Relaxed structures: PdAu3Ag5Sn3

In PdAu3Ag5Sn3, one Pd atom in 4 was replaced by Cu, In or Pt. All runs used one cell of 48 atoms, in which the atoms and the lattice relaxed.

PdAu3Ag5Sn3 (P3m1), relaxed in r2SCAN:
{"group": "P3m1", "cell": {"a": 3.122, "c": 27.393}, "sites": [["Ag", "1a", 0, 0, 0.2473], ["Ag", "1a", 0, 0, 0.426], ["Ag", "1a", 0, 0, 0.7472], ["Ag", "1a", 0, 0, 0.9089], ["Ag", "1b", "1/3", "2/3", 0.5068], ["Au", "1a", 0, 0, 0.0855], ["Au", "1b", "1/3", "2/3", 0.1671], ["Au", "1b", "1/3", "2/3", 0.8283], ["Pd", "1a", 0, 0, 0.5865], ["Sn", "1b", "1/3", "2/3", 0.0004], ["Sn", "1b", "1/3", "2/3", 0.3365], ["Sn", "1b", "1/3", "2/3", 0.6594]]}

PdAu3Ag5Sn3 (P3m1), relaxed in HSE06:
{"group": "P3m1", "cell": {"a": 3.123, "c": 27.61}, "sites": [["Ag", "1a", 0, 0, 0.2473], ["Ag", "1a", 0, 0, 0.4256], ["Ag", "1a", 0, 0, 0.7466], ["Ag", "1a", 0, 0, 0.9092], ["Ag", "1b", "1/3", "2/3", 0.5076], ["Au", "1a", 0, 0, 0.085], ["Au", "1b", "1/3", "2/3", 0.1665], ["Au", "1b", "1/3", "2/3", 0.8282], ["Pd", "1a", 0, 0, 0.5878], ["Sn", "1b", "1/3", "2/3", 0.0002], ["Sn", "1b", "1/3", "2/3", 0.3366], ["Sn", "1b", "1/3", "2/3", 0.6593]]}

PdAu3Ag5Sn3 (P3m1), relaxed in HISS:
{"group": "P3m1", "cell": {"a": 3.115, "c": 27.606}, "sites": [["Ag", "1a", 0, 0, 0.2476], ["Ag", "1a", 0, 0, 0.4254], ["Ag", "1a", 0, 0, 0.7463], ["Ag", "1a", 0, 0, 0.9095], ["Ag", "1b", "1/3", "2/3", 0.5076], ["Au", "1a", 0, 0, 0.0848], ["Au", "1b", "1/3", "2/3", 0.1665], ["Au", "1b", "1/3", "2/3", 0.8282], ["Pd", "1a", 0, 0, 0.588], ["Sn", "1b", "1/3", "2/3", 0.0003], ["Sn", "1b", "1/3", "2/3", 0.3366], ["Sn", "1b", "1/3", "2/3", 0.6592]]}

Cu substituting for Pd in PdAu3Ag5Sn3 (P3m1), 1 in 4, relaxed in r2SCAN:
{"group": "P3m1", "cell": {"a": 6.225, "c": 27.476}, "sites": [["Ag", "1a", 0, 0, 0.5063], ["Ag", "1b", "1/3", "2/3", 0.2473], ["Ag", "1b", "1/3", "2/3", 0.4263], ["Ag", "1b", "1/3", "2/3", 0.7474], ["Ag", "1b", "1/3", "2/3", 0.9093], ["Ag", "3d", 0.0039, 0.5019, 0.5078], ["Ag", "3d", 0.3328, 0.1664, 0.2477], ["Ag", "3d", 0.3333, 0.1667, 0.9086], ["Ag", "3d", 0.3368, 0.1684, 0.4266], ["Ag", "3d", 0.3374, 0.1687, 0.7471], ["Au", "1a", 0, 0, 0.1674], ["Au", "1a", 0, 0, 0.8278], ["Au", "1b", "1/3", "2/3", 0.0859], ["Au", "3d", 0.0017, 0.5008, 0.8284], ["Au", "3d", 0.3324, 0.1662, 0.0857], ["Au", "3d", 0.5004, 0.0009, 0.1673], ["Cu", "1b", "1/3", "2/3", 0.5814], ["Pd", "3d", 0.3297, 0.1649, 0.5863], ["Sn", "1a", 0, 0, 0.3378], ["Sn", "1a", 0, 0, 0.6609], ["Sn", "1a", 0, 0, 0.9996], ["Sn", "3d", 0.0005, 0.5003, 0.3364], ["Sn", "3d", 0.0046, 0.5023, 0.6586], ["Sn", "3d", 0.5, 0.0001, 0.0004]]}

Cu substituting for Pd in PdAu3Ag5Sn3 (P3m1), 1 in 4, relaxed in PBEsol:
{"group": "P3m1", "cell": {"a": 6.112, "c": 27.446}, "sites": [["Ag", "1a", 0, 0, 0.5059], ["Ag", "1b", "1/3", "2/3", 0.2486], ["Ag", "1b", "1/3", "2/3", 0.426], ["Ag", "1b", "1/3", "2/3", 0.7469], ["Ag", "1b", "1/3", "2/3", 0.9091], ["Ag", "3d", 0.0023, 0.5011, 0.5072], ["Ag", "3d", 0.333, 0.1665, 0.2488], ["Ag", "3d", 0.3334, 0.1667, 0.9085], ["Ag", "3d", 0.3353, 0.1677, 0.4261], ["Ag", "3d", 0.3363, 0.1682, 0.7467], ["Au", "1a", 0, 0, 0.1682], ["Au", "1a", 0, 0, 0.8275], ["Au", "1b", "1/3", "2/3", 0.0863], ["Au", "3d", 0.0012, 0.5006, 0.8279], ["Au", "3d", 0.3327, 0.1664, 0.0862], ["Au", "3d", 0.5003, 0.0006, 0.1682], ["Cu", "1b", "1/3", "2/3", 0.5809], ["Pd", "3d", 0.3304, 0.1652, 0.5857], ["Sn", "1a", 0, 0, 0.3379], ["Sn", "1a", 0, 0, 0.6612], ["Sn", "1a", 0, 0, 0.9987], ["Sn", "3d", 0.0004, 0.5002, 0.337], ["Sn", "3d", 0.0038, 0.5019, 0.6591], ["Sn", "3d", 0.5, 0.0001, 0.9993]]}

Cu substituting for Pd in PdAu3Ag5Sn3 (P3m1), 1 in 4, relaxed in HSE06:
{"group": "P3m1", "cell": {"a": 6.222, "c": 27.732}, "sites": [["Ag", "1a", 0, 0, 0.5073], ["Ag", "1b", "1/3", "2/3", 0.2475], ["Ag", "1b", "1/3", "2/3", 0.4259], ["Ag", "1b", "1/3", "2/3", 0.7472], ["Ag", "1b", "1/3", "2/3", 0.9096], ["Ag", "3d", 0.0004, 0.5002, 0.5079], ["Ag", "3d", 0.3333, 0.1667, 0.2477], ["Ag", "3d", 0.3335, 0.1668, 0.9091], ["Ag", "3d", 0.3343, 0.1671, 0.4257], ["Ag", "3d", 0.3357, 0.1679, 0.7467], ["Au", "1a", 0, 0, 0.1669], ["Au", "1a", 0, 0, 0.828], ["Au", "1b", "1/3", "2/3", 0.0855], ["Au", "3d", 0.0012, 0.5006, 0.8284], ["Au", "3d", 0.3328, 0.1664, 0.0854], ["Au", "3d", 0.5002, 0.0004, 0.1668], ["Cu", "1b", "1/3", "2/3", 0.5818], ["Pd", "3d", 0.3322, 0.1661, 0.5876], ["Sn", "1a", 0, 0, 0.3371], ["Sn", "1a", 0, 0, 0.6603], ["Sn", "1a", 0, 0, 0.9998], ["Sn", "3d", 0.0007, 0.5004, 0.3364], ["Sn", "3d", 0.0042, 0.5021, 0.6592], ["Sn", "3d", 0.5, 0, 0.0003]]}

Cu substituting for Pd in PdAu3Ag5Sn3 (P3m1), 1 in 4, relaxed in HISS:
{"group": "P3m1", "cell": {"a": 6.201, "c": 27.772}, "sites": [["Ag", "1a", 0, 0, 0.5074], ["Ag", "1b", "1/3", "2/3", 0.2476], ["Ag", "1b", "1/3", "2/3", 0.4256], ["Ag", "1b", "1/3", "2/3", 0.747], ["Ag", "1b", "1/3", "2/3", 0.9098], ["Ag", "3d", 0.0003, 0.5002, 0.5079], ["Ag", "3d", 0.3334, 0.1667, 0.2478], ["Ag", "3d", 0.3335, 0.1667, 0.9093], ["Ag", "3d", 0.3344, 0.1672, 0.4255], ["Ag", "3d", 0.3356, 0.1678, 0.7465], ["Au", "1a", 0, 0, 0.1668], ["Au", "1a", 0, 0, 0.828], ["Au", "1b", "1/3", "2/3", 0.0852], ["Au", "3d", 0.0011, 0.5006, 0.8284], ["Au", "3d", 0.3329, 0.1665, 0.0851], ["Au", "3d", 0.5001, 0.0003, 0.1667], ["Cu", "1b", "1/3", "2/3", 0.5821], ["Pd", "3d", 0.3324, 0.1662, 0.5879], ["Sn", "1a", 0, 0, 0.3371], ["Sn", "1a", 0, 0, 0.6602], ["Sn", "1a", 0, 0, 0.9999], ["Sn", "3d", 0, 0.5, 0.0004], ["Sn", "3d", 0.0008, 0.5004, 0.3364], ["Sn", "3d", 0.0044, 0.5022, 0.6591]]}

In substituting for Pd in PdAu3Ag5Sn3 (P3m1), 1 in 4, relaxed in r2SCAN:
{"group": "P3m1", "cell": {"a": 6.154, "c": 28.375}, "sites": [["Ag", "1a", 0, 0, 0.507], ["Ag", "1b", "1/3", "2/3", 0.2469], ["Ag", "1b", "1/3", "2/3", 0.4252], ["Ag", "1b", "1/3", "2/3", 0.7525], ["Ag", "1b", "1/3", "2/3", 0.9093], ["Ag", "3d", 0.3248, 0.1624, 0.4228], ["Ag", "3d", 0.3293, 0.1646, 0.7507], ["Ag", "3d", 0.3322, 0.1661, 0.9099], ["Ag", "3d", 0.3351, 0.1676, 0.2467], ["Ag", "3d", 0.5105, 0.021, 0.5016], ["Au", "1a", 0, 0, 0.1677], ["Au", "1a", 0, 0, 0.8304], ["Au", "1b", "1/3", "2/3", 0.0865], ["Au", "3d", 0.001, 0.5005, 0.1676], ["Au", "3d", 0.3344, 0.1672, 0.0869], ["Au", "3d", 0.5016, 0.0032, 0.8305], ["In", "1b", "1/3", "2/3", 0.5733], ["Pd", "3d", 0.3471, 0.1736, 0.5858], ["Sn", "1a", 0, 0, 0.0022], ["Sn", "1a", 0, 0, 0.3335], ["Sn", "1a", 0, 0, 0.6558], ["Sn", "3d", 0.0001, 0.5001, 0.001], ["Sn", "3d", 0.0003, 0.5002, 0.3347], ["Sn", "3d", 0.5014, 0.0027, 0.6649]]}

In substituting for Pd in PdAu3Ag5Sn3 (P3m1), 1 in 4, relaxed in PBEsol:
{"group": "P3m1", "cell": {"a": 6.074, "c": 28.084}, "sites": [["Ag", "1a", 0, 0, 0.5061], ["Ag", "1b", "1/3", "2/3", 0.2476], ["Ag", "1b", "1/3", "2/3", 0.4243], ["Ag", "1b", "1/3", "2/3", 0.7521], ["Ag", "1b", "1/3", "2/3", 0.9102], ["Ag", "3d", 0.3255, 0.1628, 0.4221], ["Ag", "3d", 0.3298, 0.1649, 0.7506], ["Ag", "3d", 0.3328, 0.1664, 0.9106], ["Ag", "3d", 0.335, 0.1675, 0.2473], ["Ag", "3d", 0.5099, 0.0198, 0.5012], ["Au", "1a", 0, 0, 0.1679], ["Au", "1a", 0, 0, 0.8307], ["Au", "1b", "1/3", "2/3", 0.0865], ["Au", "3d", 0.0009, 0.5005, 0.1678], ["Au", "3d", 0.3338, 0.1669, 0.0868], ["Au", "3d", 0.5011, 0.0022, 0.8308], ["In", "1b", "1/3", "2/3", 0.5732], ["Pd", "3d", 0.345, 0.1725, 0.5853], ["Sn", "1a", 0, 0, 0.0009], ["Sn", "1a", 0, 0, 0.3334], ["Sn", "1a", 0, 0, 0.657], ["Sn", "3d", 0.0001, 0.5001, 0.0003], ["Sn", "3d", 0.0003, 0.5002, 0.335], ["Sn", "3d", 0.5011, 0.0023, 0.6655]]}

In substituting for Pd in PdAu3Ag5Sn3 (P3m1), 1 in 4, relaxed in HSE06:
{"group": "P3m1", "cell": {"a": 6.16, "c": 28.563}, "sites": [["Ag", "1a", 0, 0, 0.5075], ["Ag", "1b", "1/3", "2/3", 0.2465], ["Ag", "1b", "1/3", "2/3", 0.4243], ["Ag", "1b", "1/3", "2/3", 0.7518], ["Ag", "1b", "1/3", "2/3", 0.91], ["Ag", "3d", 0.3276, 0.1638, 0.4224], ["Ag", "3d", 0.3303, 0.1652, 0.7504], ["Ag", "3d", 0.3324, 0.1662, 0.9103], ["Ag", "3d", 0.3345, 0.1672, 0.2464], ["Ag", "3d", 0.5098, 0.0196, 0.5023], ["Au", "1a", 0, 0, 0.1669], ["Au", "1a", 0, 0, 0.8305], ["Au", "1b", "1/3", "2/3", 0.086], ["Au", "3d", 0.0004, 0.5002, 0.1668], ["Au", "3d", 0.3341, 0.1671, 0.0864], ["Au", "3d", 0.501, 0.0019, 0.8306], ["In", "1b", "1/3", "2/3", 0.5741], ["Pd", "3d", 0.3454, 0.1727, 0.5874], ["Sn", "1a", 0, 0, 0.0022], ["Sn", "1a", 0, 0, 0.3338], ["Sn", "1a", 0, 0, 0.6569], ["Sn", "3d", 0.0001, 0.5, 0.001], ["Sn", "3d", 0.0003, 0.5002, 0.3342], ["Sn", "3d", 0.5013, 0.0026, 0.6648]]}

In substituting for Pd in PdAu3Ag5Sn3 (P3m1), 1 in 4, relaxed in HISS:
{"group": "P3m1", "cell": {"a": 6.143, "c": 28.561}, "sites": [["Ag", "1a", 0, 0, 0.5074], ["Ag", "1b", "1/3", "2/3", 0.2466], ["Ag", "1b", "1/3", "2/3", 0.4239], ["Ag", "1b", "1/3", "2/3", 0.7511], ["Ag", "1b", "1/3", "2/3", 0.9104], ["Ag", "3d", 0.3286, 0.1643, 0.4223], ["Ag", "3d", 0.3312, 0.1656, 0.7502], ["Ag", "3d", 0.3328, 0.1664, 0.9105], ["Ag", "3d", 0.3345, 0.1672, 0.2466], ["Ag", "3d", 0.5092, 0.0184, 0.5025], ["Au", "1a", 0, 0, 0.1669], ["Au", "1a", 0, 0, 0.8305], ["Au", "1b", "1/3", "2/3", 0.0858], ["Au", "3d", 0.0001, 0.5001, 0.1667], ["Au", "3d", 0.3337, 0.1669, 0.0861], ["Au", "3d", 0.5003, 0.0006, 0.8305], ["In", "1b", "1/3", "2/3", 0.5745], ["Pd", "3d", 0.3435, 0.1718, 0.5879], ["Sn", "1a", 0, 0, 0.0018], ["Sn", "1a", 0, 0, 0.334], ["Sn", "1a", 0, 0, 0.6576], ["Sn", "3d", 0, 0.5, 0.0012], ["Sn", "3d", 0.0003, 0.5001, 0.3343], ["Sn", "3d", 0.5013, 0.0026, 0.6644]]}

Pt substituting for Pd in PdAu3Ag5Sn3 (P3m1), 1 in 4, relaxed in r2SCAN:
{"group": "P3m1", "cell": {"a": 6.252, "c": 27.356}, "sites": [["Ag", "1a", 0, 0, 0.506], ["Ag", "1b", "1/3", "2/3", 0.247], ["Ag", "1b", "1/3", "2/3", 0.4255], ["Ag", "1b", "1/3", "2/3", 0.7462], ["Ag", "1b", "1/3", "2/3", 0.9098], ["Ag", "3d", 0.0019, 0.5009, 0.5069], ["Ag", "3d", 0.333, 0.1665, 0.2474], ["Ag", "3d", 0.3347, 0.1673, 0.7478], ["Ag", "3d", 0.3354, 0.1677, 0.9088], ["Ag", "3d", 0.3368, 0.1684, 0.4259], ["Au", "1a", 0, 0, 0.1672], ["Au", "1a", 0, 0, 0.8286], ["Au", "1b", "1/3", "2/3", 0.0858], ["Au", "3d", 0.0046, 0.5023, 0.8284], ["Au", "3d", 0.3313, 0.1657, 0.0855], ["Au", "3d", 0.5006, 0.0012, 0.167], ["Pd", "3d", 0.3293, 0.1647, 0.5864], ["Pt", "1b", "1/3", "2/3", 0.5867], ["Sn", "1a", 0, 0, 0.3373], ["Sn", "1a", 0, 0, 0.6606], ["Sn", "1a", 0, 0, 0.9995], ["Sn", "3d", 0.0002, 0.5001, 0.3362], ["Sn", "3d", 0.5001, 0.0001, 0.0007], ["Sn", "3d", 0.5009, 0.0018, 0.659]]}

Pt substituting for Pd in PdAu3Ag5Sn3 (P3m1), 1 in 4, relaxed in PBEsol:
{"group": "P3m1", "cell": {"a": 6.143, "c": 27.271}, "sites": [["Ag", "1a", 0, 0, 0.5058], ["Ag", "1b", "1/3", "2/3", 0.2482], ["Ag", "1b", "1/3", "2/3", 0.4252], ["Ag", "1b", "1/3", "2/3", 0.7465], ["Ag", "1b", "1/3", "2/3", 0.9094], ["Ag", "3d", 0.0008, 0.5004, 0.5062], ["Ag", "3d", 0.3331, 0.1666, 0.2482], ["Ag", "3d", 0.3336, 0.1668, 0.7474], ["Ag", "3d", 0.334, 0.167, 0.9091], ["Ag", "3d", 0.3349, 0.1674, 0.4255], ["Au", "1a", 0, 0, 0.1677], ["Au", "1a", 0, 0, 0.8284], ["Au", "1b", "1/3", "2/3", 0.0858], ["Au", "3d", 0.0017, 0.5009, 0.8283], ["Au", "3d", 0.3329, 0.1665, 0.0858], ["Au", "3d", 0.5001, 0.0001, 0.1676], ["Pd", "3d", 0.3315, 0.1657, 0.5859], ["Pt", "1b", "1/3", "2/3", 0.5859], ["Sn", "1a", 0, 0, 0.3371], ["Sn", "1a", 0, 0, 0.6606], ["Sn", "1a", 0, 0, 0.9991], ["Sn", "3d", 0, 0.5, 0.9994], ["Sn", "3d", 0, 0.5, 0.3366], ["Sn", "3d", 0.5006, 0.0012, 0.66]]}

Pt substituting for Pd in PdAu3Ag5Sn3 (P3m1), 1 in 4, relaxed in HSE06:
{"group": "P3m1", "cell": {"a": 6.252, "c": 27.565}, "sites": [["Ag", "1a", 0, 0, 0.5069], ["Ag", "1b", "1/3", "2/3", 0.2471], ["Ag", "1b", "1/3", "2/3", 0.425], ["Ag", "1b", "1/3", "2/3", 0.7458], ["Ag", "1b", "1/3", "2/3", 0.91], ["Ag", "3d", 0.0028, 0.5014, 0.5077], ["Ag", "3d", 0.3329, 0.1664, 0.2474], ["Ag", "3d", 0.334, 0.167, 0.7471], ["Ag", "3d", 0.3344, 0.1672, 0.9093], ["Ag", "3d", 0.3358, 0.1679, 0.4255], ["Au", "1a", 0, 0, 0.1665], ["Au", "1a", 0, 0, 0.8285], ["Au", "1b", "1/3", "2/3", 0.0852], ["Au", "3d", 0.0033, 0.5016, 0.8284], ["Au", "3d", 0.3319, 0.166, 0.0849], ["Au", "3d", 0.5005, 0.001, 0.1664], ["Pd", "3d", 0.3304, 0.1652, 0.5877], ["Pt", "1b", "1/3", "2/3", 0.588], ["Sn", "1a", 0, 0, 0.3371], ["Sn", "1a", 0, 0, 0.6601], ["Sn", "1a", 0, 0, 0.9998], ["Sn", "3d", 0.0001, 0.5001, 0.3362], ["Sn", "3d", 0.5, 0, 0.0005], ["Sn", "3d", 0.5008, 0.0017, 0.659]]}

Pt substituting for Pd in PdAu3Ag5Sn3 (P3m1), 1 in 4, relaxed in HISS:
{"group": "P3m1", "cell": {"a": 6.235, "c": 27.565}, "sites": [["Ag", "1a", 0, 0, 0.507], ["Ag", "1b", "1/3", "2/3", 0.2474], ["Ag", "1b", "1/3", "2/3", 0.4247], ["Ag", "1b", "1/3", "2/3", 0.7457], ["Ag", "1b", "1/3", "2/3", 0.9101], ["Ag", "3d", 0.0033, 0.5017, 0.5077], ["Ag", "3d", 0.3329, 0.1664, 0.2476], ["Ag", "3d", 0.3338, 0.1669, 0.7467], ["Ag", "3d", 0.334, 0.167, 0.9096], ["Ag", "3d", 0.3356, 0.1678, 0.4253], ["Au", "1a", 0, 0, 0.1664], ["Au", "1a", 0, 0, 0.8285], ["Au", "1b", "1/3", "2/3", 0.0849], ["Au", "3d", 0.0025, 0.5012, 0.8284], ["Au", "3d", 0.3324, 0.1662, 0.0847], ["Au", "3d", 0.5004, 0.0008, 0.1664], ["Pd", "3d", 0.3309, 0.1655, 0.5879], ["Pt", "1b", "1/3", "2/3", 0.5885], ["Sn", "1a", 0, 0, 0.0001], ["Sn", "1a", 0, 0, 0.3371], ["Sn", "1a", 0, 0, 0.6598], ["Sn", "3d", 0, 0.5, 0.0005], ["Sn", "3d", 0.0001, 0.5, 0.3363], ["Sn", "3d", 0.5009, 0.0018, 0.6589]]}
